Relaxed structures: Hf4Ti15MnNb4N24

A second Mn atom was put on Ti sites at different distances from the first, in Mn-doped HfTi4NbN6. All runs used one cell of 48 atoms, in which the atoms and the lattice relaxed.

Hf4Ti15MnNb4N24 (I4mm), spin-polarized, relaxed in r2SCAN:
{"group": "I4mm", "cell": {"a": 6.136, "c": 25.945}, "sites": [["Hf", "8c", 0.2498, 0.2498, 0.7496], ["Mn", "2a", 0, 0, 0.6618], ["N", "2a", 0, 0, 0.0839], ["N", "2a", 0, 0, 0.25], ["N", "2a", 0, 0, 0.4156], ["N", "2a", 0, 0, 0.5812], ["N", "2a", 0, 0, 0.7529], ["N", "2a", 0, 0, 0.9173], ["N", "4b", 0, 0.5, 0.0833], ["N", "4b", 0, 0.5, 0.2498], ["N", "4b", 0, 0.5, 0.4169], ["N", "8c", 0.2452, 0.2452, 0.1651], ["N", "8c", 0.2494, 0.2494, 0.5], ["N", "8c", 0.2499, 0.2499, 0.835], ["Nb", "2a", 0, 0, 0.0012], ["Nb", "2a", 0, 0, 0.4981], ["Nb", "4b", 0, 0.5, 0.0002], ["Ti", "2a", 0, 0, 0.1609], ["Ti", "2a", 0, 0, 0.3385], ["Ti", "2a", 0, 0, 0.8386], ["Ti", "4b", 0, 0.5, 0.1616], ["Ti", "4b", 0, 0.5, 0.3384], ["Ti", "8c", 0.248, 0.248, 0.0839], ["Ti", "8c", 0.2496, 0.2496, 0.4163]]}

Hf4Ti15MnNb4N24 (I4mm), spin-polarized, relaxed in PBEsol:
{"group": "I4mm", "cell": {"a": 6.091, "c": 25.754}, "sites": [["Hf", "8c", 0.2495, 0.2495, 0.7493], ["Mn", "2a", 0, 0, 0.6603], ["N", "2a", 0, 0, 0.084], ["N", "2a", 0, 0, 0.25], ["N", "2a", 0, 0, 0.4155], ["N", "2a", 0, 0, 0.5818], ["N", "2a", 0, 0, 0.7535], ["N", "2a", 0, 0, 0.917], ["N", "4b", 0, 0.5, 0.0836], ["N", "4b", 0, 0.5, 0.2499], ["N", "4b", 0, 0.5, 0.4165], ["N", "8c", 0.2468, 0.2468, 0.1647], ["N", "8c", 0.2496, 0.2496, 0.5002], ["N", "8c", 0.2498, 0.2498, 0.8353], ["Nb", "2a", 0, 0, 0.0007], ["Nb", "2a", 0, 0, 0.4983], ["Nb", "4b", 0, 0.5, 0.0001], ["Ti", "2a", 0, 0, 0.1617], ["Ti", "2a", 0, 0, 0.3376], ["Ti", "2a", 0, 0, 0.8383], ["Ti", "4b", 0, 0.5, 0.1626], ["Ti", "4b", 0, 0.5, 0.3376], ["Ti", "8c", 0.2492, 0.2492, 0.0841], ["Ti", "8c", 0.2496, 0.2496, 0.4166]]}

Hf2Ti7MnNb2N12 (Cm), close pair, spin-polarized, relaxed in r2SCAN:
{"group": "Cm", "cell": {"a": 8.687, "b": 8.686, "c": 13.696, "beta": 108.47}, "sites": [["Hf", "2a", 0.0003, 0, 0.0006], ["Hf", "2a", 0.0004, 0.5, 0.9994], ["Hf", "4b", 0.2499, 0.25, 0.9993], ["Mn", "2a", 0.1642, 0.5, 0.8239], ["Mn", "2a", 0.3303, 0.5, 0.67], ["N", "2a", 0.0741, 0.5, 0.6614], ["N", "2a", 0.0847, 0.5, 0.169], ["N", "2a", 0.0859, 0, 0.1713], ["N", "2a", 0.0864, 0, 0.6666], ["N", "2a", 0.2475, 0.5, 0.4973], ["N", "2a", 0.2495, 0, 0.501], ["N", "2a", 0.2508, 0, 0.0007], ["N", "2a", 0.2534, 0.5, 0.006], ["N", "2a", 0.4095, 0, 0.8298], ["N", "2a", 0.4165, 0, 0.3316], ["N", "2a", 0.4167, 0.5, 0.3343], ["N", "2a", 0.425, 0.5, 0.8347], ["N", "4b", 0.0004, 0.2507, 0.4993], ["N", "4b", 0.1651, 0.2454, 0.8302], ["N", "4b", 0.1674, 0.2506, 0.3345], ["N", "4b", 0.3333, 0.2474, 0.6667], ["N", "4b", 0.3352, 0.2501, 0.17], ["N", "4b", 0.5, 0.2502, 0.9994], ["Nb", "2a", 0.4979, 0, 0.4965], ["Nb", "2a", 0.4983, 0.5, 0.5012], ["Nb", "4b", 0.2522, 0.2483, 0.5023], ["Ti", "2a", 0.1578, 0, 0.8206], ["Ti", "2a", 0.1662, 0.5, 0.3312], ["Ti", "2a", 0.1665, 0, 0.334], ["Ti", "2a", 0.3359, 0, 0.6663], ["Ti", "2a", 0.3384, 0.5, 0.1777], ["Ti", "2a", 0.3397, 0, 0.1774], ["Ti", "4b", 0.0832, 0.2469, 0.6675], ["Ti", "4b", 0.0883, 0.2504, 0.1764], ["Ti", "4b", 0.4112, 0.246, 0.8218], ["Ti", "4b", 0.4159, 0.2493, 0.3315]]}

Hf2Ti7MnNb2N12 (Cm), close pair, spin-polarized, relaxed in PBEsol:
{"group": "Cm", "cell": {"a": 8.608, "b": 8.624, "c": 13.568, "beta": 108.44}, "sites": [["Hf", "2a", 0.0013, 0.5, 0.002], ["Hf", "2a", 0.4991, 0.5, 0.0005], ["Hf", "4b", 0.2503, 0.2502, 0.0014], ["Mn", "2a", 0.1561, 0, 0.3247], ["Mn", "2a", 0.346, 0.5, 0.1797], ["N", "2a", 0.0821, 0.5, 0.1711], ["N", "2a", 0.0828, 0.5, 0.6662], ["N", "2a", 0.0845, 0, 0.6681], ["N", "2a", 0.0869, 0, 0.1685], ["N", "2a", 0.2466, 0.5, 0.9941], ["N", "2a", 0.2497, 0, 0], ["N", "2a", 0.2497, 0.5, 0.4985], ["N", "2a", 0.2507, 0, 0.5005], ["N", "2a", 0.4144, 0.5, 0.8288], ["N", "2a", 0.4153, 0, 0.8305], ["N", "2a", 0.4165, 0.5, 0.3358], ["N", "2a", 0.4177, 0, 0.3337], ["N", "4b", 0.0008, 0.2496, 0.5001], ["N", "4b", 0.1646, 0.2501, 0.8295], ["N", "4b", 0.167, 0.2513, 0.3332], ["N", "4b", 0.3335, 0.2494, 0.6664], ["N", "4b", 0.3347, 0.2462, 0.1708], ["N", "4b", 0.5, 0.2502, 0.0008], ["Nb", "2a", 0.0026, 0, 0.5017], ["Nb", "2a", 0.4986, 0, 0.4989], ["Nb", "4b", 0.2498, 0.2512, 0.498], ["Ti", "2a", 0.161, 0.5, 0.8232], ["Ti", "2a", 0.163, 0, 0.8245], ["Ti", "2a", 0.1697, 0.5, 0.3322], ["Ti", "2a", 0.3322, 0.5, 0.6652], ["Ti", "2a", 0.3348, 0, 0.6687], ["Ti", "2a", 0.3355, 0, 0.1786], ["Ti", "4b", 0.0839, 0.2491, 0.6673], ["Ti", "4b", 0.0882, 0.2526, 0.1766], ["Ti", "4b", 0.4124, 0.2495, 0.825], ["Ti", "4b", 0.4163, 0.2489, 0.333]]}

Hf2Ti7MnNb2N12 (I4mm), middle pair, spin-polarized, relaxed in r2SCAN:
{"group": "I4mm", "cell": {"a": 6.128, "c": 26.032}, "sites": [["Hf", "8c", 0.25, 0.25, 0.7491], ["Mn", "2a", 0, 0, 0.162], ["Mn", "2a", 0, 0, 0.6619], ["N", "2a", 0, 0, 0.0808], ["N", "2a", 0, 0, 0.2543], ["N", "2a", 0, 0, 0.4157], ["N", "2a", 0, 0, 0.5808], ["N", "2a", 0, 0, 0.7544], ["N", "2a", 0, 0, 0.9157], ["N", "4b", 0, 0.5, 0.0833], ["N", "4b", 0, 0.5, 0.2497], ["N", "4b", 0, 0.5, 0.4172], ["N", "8c", 0.25, 0.25, 0.6649], ["N", "8c", 0.25, 0.25, 0.0002], ["N", "8c", 0.25, 0.25, 0.3348], ["Nb", "2a", 0, 0, 0.4974], ["Nb", "2a", 0, 0, 0.9974], ["Nb", "4b", 0, 0.5, 0.0006], ["Ti", "2a", 0, 0, 0.3391], ["Ti", "2a", 0, 0, 0.8391], ["Ti", "4b", 0, 0.5, 0.1613], ["Ti", "4b", 0, 0.5, 0.3384], ["Ti", "8c", 0.25, 0.25, 0.5846], ["Ti", "8c", 0.25, 0.25, 0.9165]]}

Hf2Ti7MnNb2N12 (I4mm), middle pair, spin-polarized, relaxed in PBEsol:
{"group": "I4mm", "cell": {"a": 6.08, "c": 25.745}, "sites": [["Hf", "8c", 0.25, 0.25, 0.7488], ["Mn", "2a", 0, 0, 0.1625], ["Mn", "2a", 0, 0, 0.6624], ["N", "2a", 0, 0, 0.0829], ["N", "2a", 0, 0, 0.252], ["N", "2a", 0, 0, 0.4158], ["N", "2a", 0, 0, 0.5829], ["N", "2a", 0, 0, 0.752], ["N", "2a", 0, 0, 0.9158], ["N", "4b", 0, 0.5, 0.0841], ["N", "4b", 0, 0.5, 0.2492], ["N", "4b", 0, 0.5, 0.4168], ["N", "8c", 0.2499, 0.2499, 0.6643], ["N", "8c", 0.25, 0.25, 0.335], ["N", "8c", 0.25, 0.25, 0.0004], ["Nb", "2a", 0, 0, 0.498], ["Nb", "2a", 0, 0, 0.998], ["Nb", "4b", 0, 0.5, 0.0011], ["Ti", "2a", 0, 0, 0.3385], ["Ti", "2a", 0, 0, 0.8385], ["Ti", "4b", 0, 0.5, 0.1624], ["Ti", "4b", 0, 0.5, 0.3369], ["Ti", "8c", 0.25, 0.25, 0.5847], ["Ti", "8c", 0.25, 0.25, 0.9167]]}

Hf2Ti7MnNb2N12 (Imma), far pair, spin-polarized, relaxed in r2SCAN:
{"group": "Imma", "cell": {"a": 6.14, "b": 6.145, "c": 25.975}, "sites": [["Hf", "8f", 0.2497, 0, 0.5], ["Mn", "4e", 0, 0.25, 0.4117], ["N", "4e", 0, 0.25, 0.0003], ["N", "4e", 0, 0.25, 0.1658], ["N", "4e", 0, 0.25, 0.3309], ["N", "4e", 0, 0.25, 0.503], ["N", "4e", 0, 0.25, 0.6673], ["N", "4e", 0, 0.25, 0.8337], ["N", "8g", 0.25, 0.0013, 0.25], ["N", "16j", 0.2455, 0.0048, 0.9152], ["Nb", "4e", 0, 0.25, 0.2481], ["Nb", "4e", 0, 0.25, 0.7512], ["Ti", "4e", 0, 0.25, 0.0885], ["Ti", "4e", 0, 0.25, 0.5886], ["Ti", "4e", 0, 0.25, 0.9109], ["Ti", "16j", 0.2473, 0.003, 0.8341]]}

Hf2Ti7MnNb2N12 (Imma), far pair, spin-polarized, relaxed in PBEsol:
{"group": "Imma", "cell": {"a": 6.093, "b": 6.095, "c": 25.778}, "sites": [["Hf", "8f", 0.249, 0, 0], ["Mn", "4e", 0, 0.25, 0.91], ["N", "4e", 0, 0.25, 0.0036], ["N", "4e", 0, 0.25, 0.167], ["N", "4e", 0, 0.25, 0.3339], ["N", "4e", 0, 0.25, 0.5002], ["N", "4e", 0, 0.25, 0.6656], ["N", "4e", 0, 0.25, 0.8316], ["N", "8g", 0.25, 0.001, 0.75], ["N", "16j", 0.2469, 0.0035, 0.4149], ["Nb", "4e", 0, 0.25, 0.2506], ["Nb", "4e", 0, 0.25, 0.7482], ["Ti", "4e", 0, 0.25, 0.0882], ["Ti", "4e", 0, 0.25, 0.4117], ["Ti", "4e", 0, 0.25, 0.5875], ["Ti", "16j", 0.2488, 0.0011, 0.334]]}
